Relaxed structures: Na4UO5

Films of Na4UO5 with (001) faces were cut to different thicknesses. Each has the bulk's composition, and bare surfaces. The in-plane lattice was held at the bulk's, and all atoms relaxed.

Na4UO5 (I4/m), relaxed in HSE06 (our DFT code):
{"group": "I4/m", "cell": {"a": 7.57, "c": 4.617}, "sites": [["Na", "8h", 0.101, 0.6975, 0.5], ["O", "2b", 0, 0, 0.5], ["O", "8h", 0.0754, 0.7468, 0], ["U", "2a", 0, 0, 0]]}

Na4UO5 (I4/m), relaxed in N12 (VASP):
{"group": "I4/m", "cell": {"a": 7.537, "c": 4.601}, "sites": [["Na", "8h", 0.0996, 0.6964, 0.5], ["O", "2b", 0, 0, 0.5], ["O", "8h", 0.0769, 0.7441, 0], ["U", "2a", 0, 0, 0]]}

The (001) surface of Na4UO5 (I4/m), 4.6 Å film, relaxed in HSE06 (our DFT code):
20
Lattice="7.5726 0 0 0 7.5726 0 0 0 15.3001" pbc="T T F"
O 4.357 1.872 6.429
O 1.872 3.215 6.429
O 5.701 4.357 6.429
O 3.215 5.701 6.429
Na 2.241 0.751 6.48
Na 6.821 2.241 6.48
U 3.786 3.786 6.483
Na 0.751 5.332 6.48
Na 5.332 6.821 6.48
O 0 0 6.73
O 3.786 3.786 8.57
U 0 0 8.818
Na 4.538 1.546 8.82
Na 1.546 3.035 8.82
Na 6.027 4.538 8.82
Na 3.035 6.027 8.82
O 1.915 0.571 8.871
O 7.002 1.915 8.871
O 0.571 5.658 8.871
O 5.658 7.002 8.871

The (001) surface of Na4UO5 (I4/m), 4.6 Å film, relaxed in PBEsol (our DFT code):
20
Lattice="7.5532 0 0 0 7.5532 0 0 0 15.3001" pbc="T T F"
O 4.363 1.844 6.431
O 1.844 3.19 6.431
O 5.709 4.363 6.431
O 3.19 5.709 6.431
Na 2.246 0.732 6.489
Na 6.821 2.246 6.489
U 3.777 3.777 6.466
Na 0.732 5.307 6.489
Na 5.307 6.821 6.489
O 0 0 6.751
O 3.777 3.777 8.549
U 0 0 8.834
Na 4.509 1.53 8.811
Na 1.53 3.045 8.811
Na 6.023 4.509 8.811
Na 3.045 6.023 8.811
O 1.933 0.586 8.869
O 6.967 1.933 8.869
O 0.586 5.621 8.869
O 5.621 6.967 8.869

The (001) surface of Na4UO5 (I4/m), 4.6 Å film, relaxed in r2SCAN (our DFT code):
20
Lattice="7.488 0 0 0 7.488 0 0 0 15.3001" pbc="T T F"
O 4.34 1.81 6.422
O 1.81 3.148 6.422
O 5.678 4.34 6.422
O 3.148 5.678 6.422
Na 2.237 0.686 6.481
Na 6.802 2.237 6.481
U 3.744 3.744 6.456
Na 0.686 5.251 6.481
Na 5.251 6.802 6.481
O 0 0 6.757
O 3.744 3.744 8.543
U 0 0 8.844
Na 4.43 1.507 8.819
Na 1.507 3.058 8.819
Na 5.981 4.43 8.819
Na 3.058 5.981 8.819
O 1.934 0.596 8.878
O 6.892 1.934 8.878
O 0.596 5.554 8.878
O 5.554 6.892 8.878

The (001) surface of Na4UO5 (I4/m), 4.6 Å film, relaxed in N12 (VASP):
20
Lattice="7.5367 0 0 0 7.5367 0 0 0 15.3001" pbc="T T F"
O 4.348 1.839 6.424
O 1.839 3.189 6.424
O 5.697 4.348 6.424
O 3.189 5.697 6.424
Na 2.24 0.723 6.493
Na 6.814 2.24 6.493
U 3.768 3.768 6.453
Na 0.723 5.297 6.493
Na 5.297 6.814 6.493
O 0 0 6.766
O 3.768 3.768 8.534
U 0 0 8.847
Na 4.491 1.529 8.807
Na 1.529 3.046 8.807
Na 6.008 4.491 8.807
Na 3.046 6.008 8.807
O 1.929 0.579 8.876
O 6.957 1.929 8.876
O 0.579 5.608 8.876
O 5.608 6.957 8.876

The (001) surface of Na4UO5 (I4/m), 6.9 Å film, relaxed in HSE06 (our DFT code):
30
Lattice="7.5726 0 0 0 7.5726 0 0 0 17.6002" pbc="T T F"
O 4.33 1.904 6.425
O 1.904 3.242 6.425
O 5.668 4.33 6.425
O 3.242 5.668 6.425
Na 2.213 0.795 6.502
Na 6.777 2.213 6.502
U 3.786 3.786 6.535
Na 0.795 5.36 6.502
Na 5.36 6.777 6.502
O 0 0 6.707
U 0 0 8.8
O 1.988 0.632 8.8
Na 4.502 1.423 8.8
O 6.941 1.988 8.8
Na 1.423 3.071 8.8
O 3.786 3.786 8.8
Na 6.149 4.502 8.8
O 0.632 5.584 8.8
Na 3.071 6.149 8.8
O 5.584 6.941 8.8
O 0 0 10.893
Na 2.213 0.795 11.098
Na 6.777 2.213 11.098
U 3.786 3.786 11.065
Na 0.795 5.36 11.098
Na 5.36 6.777 11.098
O 4.33 1.904 11.175
O 1.904 3.242 11.175
O 5.668 4.33 11.175
O 3.242 5.668 11.175

The (001) surface of Na4UO5 (I4/m), 6.9 Å film, relaxed in PBEsol (our DFT code):
30
Lattice="7.5532 0 0 0 7.5532 0 0 0 17.6002" pbc="T T F"
O 4.335 1.877 6.434
O 1.877 3.219 6.434
O 5.676 4.335 6.434
O 3.219 5.676 6.434
Na 2.218 0.769 6.501
Na 6.784 2.218 6.501
U 3.777 3.777 6.541
Na 0.769 5.335 6.501
Na 5.335 6.784 6.501
O 0 0 6.696
U 0 0 8.8
O 2 0.646 8.8
Na 4.489 1.416 8.8
O 6.908 2 8.8
Na 1.416 3.064 8.8
O 3.777 3.777 8.8
Na 6.137 4.489 8.8
O 0.646 5.554 8.8
Na 3.064 6.137 8.8
O 5.554 6.908 8.8
O 0 0 10.904
Na 2.218 0.769 11.099
Na 6.784 2.218 11.099
U 3.777 3.777 11.059
Na 0.769 5.335 11.099
Na 5.335 6.784 11.099
O 4.335 1.877 11.166
O 1.877 3.219 11.166
O 5.676 4.335 11.166
O 3.219 5.676 11.166

The (001) surface of Na4UO5 (I4/m), 6.9 Å film, relaxed in r2SCAN (our DFT code):
30
Lattice="7.488 0 0 0 7.488 0 0 0 17.6002" pbc="T T F"
O 4.316 1.847 6.417
O 1.847 3.172 6.417
O 5.641 4.316 6.417
O 3.172 5.641 6.417
Na 2.218 0.715 6.488
Na 6.773 2.218 6.488
U 3.744 3.744 6.522
Na 0.715 5.27 6.488
Na 5.27 6.773 6.488
O 0 0 6.693
U 0 0 8.8
O 2.004 0.65 8.8
Na 4.433 1.411 8.8
O 6.838 2.004 8.8
Na 1.411 3.055 8.8
O 3.744 3.744 8.8
Na 6.077 4.433 8.8
O 0.65 5.484 8.8
Na 3.055 6.077 8.8
O 5.484 6.838 8.8
O 0 0 10.907
Na 2.218 0.715 11.112
Na 6.773 2.218 11.112
U 3.744 3.744 11.078
Na 0.715 5.27 11.112
Na 5.27 6.773 11.112
O 4.316 1.847 11.183
O 1.847 3.172 11.183
O 5.641 4.316 11.183
O 3.172 5.641 11.183

The (001) surface of Na4UO5 (I4/m), 6.9 Å film, relaxed in N12 (VASP):
30
Lattice="7.5367 0 0 0 7.5367 0 0 0 17.6002" pbc="T T F"
O 4.32 1.874 6.432
O 1.874 3.217 6.432
O 5.663 4.32 6.432
O 3.217 5.663 6.432
Na 2.212 0.771 6.506
Na 6.765 2.212 6.506
U 3.768 3.768 6.532
Na 0.771 5.325 6.506
Na 5.325 6.765 6.506
O 0 0 6.698
U 0 0 8.8
O 1.994 0.639 8.8
Na 4.474 1.417 8.8
O 6.898 1.994 8.8
Na 1.417 3.062 8.8
O 3.768 3.768 8.8
Na 6.12 4.474 8.8
O 0.639 5.543 8.8
Na 3.062 6.12 8.8
O 5.543 6.898 8.8
O 0 0 10.902
Na 2.212 0.771 11.094
Na 6.765 2.212 11.094
U 3.768 3.768 11.068
Na 0.771 5.325 11.094
Na 5.325 6.765 11.094
O 4.32 1.874 11.168
O 1.874 3.217 11.168
O 5.663 4.32 11.168
O 3.217 5.663 11.168

The (001) surface of Na4UO5 (I4/m), 9.2 Å film, relaxed in HSE06 (our DFT code):
40
Lattice="7.5726 0 0 0 7.5726 0 0 0 19.9002" pbc="T T F"
O 4.333 1.894 6.423
O 1.894 3.24 6.423
O 5.678 4.333 6.423
O 3.24 5.678 6.423
Na 2.213 0.778 6.47
Na 6.794 2.213 6.47
U 3.786 3.786 6.518
Na 0.778 5.36 6.47
Na 5.36 6.794 6.47
O 0 0 6.677
O 3.786 3.786 8.728
U 0 0 8.794
O 1.938 0.592 8.792
Na 4.538 1.469 8.803
O 6.981 1.938 8.792
Na 1.469 3.035 8.803
Na 6.103 4.538 8.803
O 0.592 5.635 8.792
Na 3.035 6.103 8.803
O 5.635 6.981 8.792
Na 2.317 0.751 11.097
O 4.378 1.848 11.109
Na 6.821 2.317 11.097
O 1.848 3.194 11.109
U 3.786 3.786 11.107
O 5.724 4.378 11.109
Na 0.751 5.255 11.097
O 3.194 5.724 11.109
Na 5.255 6.821 11.097
O 0 0 11.173
O 3.786 3.786 13.223
U 0 0 13.382
Na 4.564 1.573 13.43
Na 1.573 3.008 13.43
Na 5.999 4.564 13.43
Na 3.008 5.999 13.43
O 1.892 0.547 13.477
O 7.026 1.892 13.477
O 0.547 5.681 13.477
O 5.681 7.026 13.477

The (001) surface of Na4UO5 (I4/m), 9.2 Å film, relaxed in PBEsol (our DFT code):
40
Lattice="7.5532 0 0 0 7.5532 0 0 0 19.9002" pbc="T T F"
O 4.339 1.867 6.432
O 1.867 3.214 6.432
O 5.686 4.339 6.432
O 3.214 5.686 6.432
Na 2.221 0.755 6.48
Na 6.798 2.221 6.48
U 3.777 3.777 6.52
Na 0.755 5.332 6.48
Na 5.332 6.798 6.48
O 0 0 6.691
O 3.777 3.777 8.72
U 0 0 8.806
O 1.955 0.607 8.796
Na 4.517 1.457 8.803
O 6.946 1.955 8.796
Na 1.457 3.036 8.803
Na 6.096 4.517 8.803
O 0.607 5.599 8.796
Na 3.036 6.096 8.803
O 5.599 6.946 8.796
Na 2.319 0.74 11.097
O 4.384 1.822 11.105
Na 6.813 2.319 11.097
O 1.822 3.169 11.105
U 3.777 3.777 11.094
O 5.731 4.384 11.105
Na 0.74 5.234 11.097
O 3.169 5.731 11.105
Na 5.234 6.813 11.097
O 0 0 11.181
O 3.777 3.777 13.209
U 0 0 13.381
Na 4.532 1.556 13.421
Na 1.556 3.022 13.421
Na 5.998 4.532 13.421
Na 3.022 5.998 13.421
O 1.91 0.563 13.468
O 6.99 1.91 13.468
O 0.563 5.644 13.468
O 5.644 6.99 13.468

The (001) surface of Na4UO5 (I4/m), 9.2 Å film, relaxed in r2SCAN (our DFT code):
40
Lattice="7.488 0 0 0 7.488 0 0 0 19.9002" pbc="T T F"
O 4.319 1.835 6.408
O 1.835 3.169 6.408
O 5.653 4.319 6.408
O 3.169 5.653 6.408
Na 2.218 0.703 6.456
Na 6.785 2.218 6.456
U 3.744 3.744 6.494
Na 0.703 5.27 6.456
Na 5.27 6.785 6.456
O 0 0 6.676
O 3.744 3.744 8.706
U 0 0 8.795
O 1.955 0.615 8.786
Na 4.45 1.443 8.796
O 6.873 1.955 8.786
Na 1.443 3.038 8.796
Na 6.045 4.45 8.796
O 0.615 5.533 8.786
Na 3.038 6.045 8.796
O 5.533 6.873 8.786
Na 2.301 0.706 11.104
O 4.359 1.789 11.114
Na 6.782 2.301 11.104
O 1.789 3.129 11.114
U 3.744 3.744 11.105
O 5.699 4.359 11.114
Na 0.706 5.187 11.104
O 3.129 5.699 11.114
Na 5.187 6.782 11.104
O 0 0 11.194
O 3.744 3.744 13.224
U 0 0 13.406
Na 4.447 1.526 13.444
Na 1.526 3.041 13.444
Na 5.962 4.447 13.444
Na 3.041 5.962 13.444
O 1.909 0.575 13.492
O 6.913 1.909 13.492
O 0.575 5.579 13.492
O 5.579 6.913 13.492

The (001) surface of Na4UO5 (I4/m), 9.2 Å film, relaxed in N12 (VASP):
40
Lattice="7.5367 0 0 0 7.5367 0 0 0 19.9002" pbc="T T F"
O 4.326 1.863 6.429
O 1.863 3.211 6.429
O 5.674 4.326 6.429
O 3.211 5.674 6.429
Na 2.219 0.749 6.483
Na 6.787 2.219 6.483
U 3.768 3.768 6.513
Na 0.749 5.318 6.483
Na 5.318 6.787 6.483
O 0 0 6.689
O 3.768 3.768 8.713
U 0 0 8.801
O 1.95 0.598 8.795
Na 4.499 1.457 8.804
O 6.939 1.95 8.795
Na 1.457 3.037 8.804
Na 6.08 4.499 8.804
O 0.598 5.587 8.795
Na 3.037 6.08 8.804
O 5.587 6.939 8.795
Na 2.312 0.731 11.096
O 4.366 1.819 11.105
Na 6.806 2.312 11.096
O 1.819 3.17 11.105
U 3.768 3.768 11.099
O 5.718 4.366 11.105
Na 0.731 5.225 11.096
O 3.17 5.718 11.105
Na 5.225 6.806 11.096
O 0 0 11.188
O 3.768 3.768 13.211
U 0 0 13.388
Na 4.518 1.549 13.418
Na 1.549 3.019 13.418
Na 5.987 4.518 13.418
Na 3.019 5.987 13.418
O 1.906 0.557 13.471
O 6.979 1.906 13.471
O 0.557 5.631 13.471
O 5.631 6.979 13.471
